Relaxed structures: RuCuAl4

One point defect at a time was put into RuCuAl4: Cu vacancy; Ru-on-Cu antisite; Ru vacancy. The perfect cell has 24 atoms. Its lattice was held, and the atoms relaxed.

A neutral Ru vacancy in RuCuAl4 (I422), 24-atom cell, relaxed in PBEsol (VASP):
{"group": "I422", "cell": {"a": 8.407, "c": 10.226}, "sites": [["Al", "16k", 0.0685, 0.2465, 0.876], ["Al", "16k", 0.08, 0.2487, 0.3742], ["Cu", "4c", 0, 0.5, 0], ["Cu", "4e", 0, 0, 0.2428], ["Ru", "2b", 0, 0, 0.5], ["Ru", "4d", 0, 0.5, 0.25]]}
